Computed properties of W2SO5 (P4mm)

This crystal was derived from WO3 (P4/nmm) by replacing 16.7% of the O by S in an ordered pattern.

The DFT code relaxed the cell in r2SCAN, with the DFT code's soft PAW datasets, plane waves to 500 eV, Gaussian smearing of 0.1 eV. A copy was also relaxed with the hybrid HSE06, PBEsol and the machine-learned potential PET-MAD-S 1.6.

Computing times, on virtual CPUs of a shared AMD EPYC server
Method | k-points | One run
r2SCAN | 7×7×9 | 78 s on 1 CPU
PBEsol | 7×7×9 | 53 s on 1 CPU
HSE06 | 7×7×9 | 48 s on 8 CPUs
PET-MAD-S 1.6 | n/a | under 1 s on 1 CPU
One run is the wall time to compute the 8-atom cell from scratch, at fixed geometry with those k-points, plus any analysis of its bands, orbitals and charges, which differs between methods.

The cell's proportions changed by 37% as it relaxed. Spin-orbit coupling is left out of the properties listed below, though the crystal holds W. The formation energy's elemental references include the S8 molecule.

Property | r2SCAN | HSE06 | PBEsol | PET-MAD-S 1.6
Band gap (eV) | 0.86 | 1.64 | 0.44 | n/a
Formation energy (eV/atom) | −1.929 | −1.762 | −1.811 | n/a
Volume per atom (Å³) | 18.02 | 19.16 | 17.78 | 18.11
Bulk modulus (GPa) | n/a | n/a | 49 | 52
Harmonic-mean hole mass (m_e) | 1.36 | 1.60 | 1.30 | n/a
Shear modulus (GPa) | n/a | n/a | 38 | 31

In r2SCAN the gap is indirect; the valence edge is mainly S p and O p; the conduction edge is mainly W d.

At 0 K, r2SCAN finds it unstable, with imaginary vibration at the zone centre (down to 83i cm⁻¹).

data_W2SO5
_symmetry_space_group_name_H-M 'P4mm'
_symmetry_Int_Tables_number 99
_cell_length_a 5.186
_cell_length_b 5.186
_cell_length_c 5.362
_cell_angle_alpha 90
_cell_angle_beta 90
_cell_angle_gamma 90
loop_
_atom_site_label
_atom_site_fract_x
_atom_site_fract_y
_atom_site_fract_z
S1 0.5 0.5 0.4714
O1 0 0 0.5867
O2 0.2501 0.2501 0.9904
W1 0.5 0.5 0.0771
W2 0 0 0.9031